Relaxed structures: Ga2AlAs3

In Ga2AlAs3, every As atom was replaced by N, P or Sb. Each began in the structure of Ga2AlAs3, and the atoms and the lattice relaxed within its symmetry.

Ga2AlAs3 (I-4m2), relaxed in vdW-DF-cx (SIESTA):
{"group": "I-4m2", "cell": {"a": 4.063, "c": 17.173}, "sites": [["Al", "2a", 0, 0, 0], ["As", "2d", 0, 0.5, 0.75], ["As", "4f", 0, 0.5, 0.0829], ["Ga", "4e", 0, 0, 0.3334]]}

Ga2AlSb3 (I-4m2), relaxed in vdW-DF-cx (SIESTA):
{"group": "I-4m2", "cell": {"a": 4.387, "c": 18.521}, "sites": [["Al", "2a", 0, 0, 0], ["Ga", "4e", 0, 0, 0.333], ["Sb", "2d", 0, 0.5, 0.75], ["Sb", "4f", 0, 0.5, 0.0836]]}

Ga2AlP3 (I-4m2), held on the lattice of Ga2AlAs3, relaxed in PBE (GPAW):
{"group": "I-4m2", "cell": {"a": 4.077, "c": 17.225}, "sites": [["Al", "2a", 0, 0, 0], ["Ga", "4e", 0, 0, 0.3337], ["P", "2d", 0, 0.5, 0.75], ["P", "4f", 0, 0.5, 0.082]]}
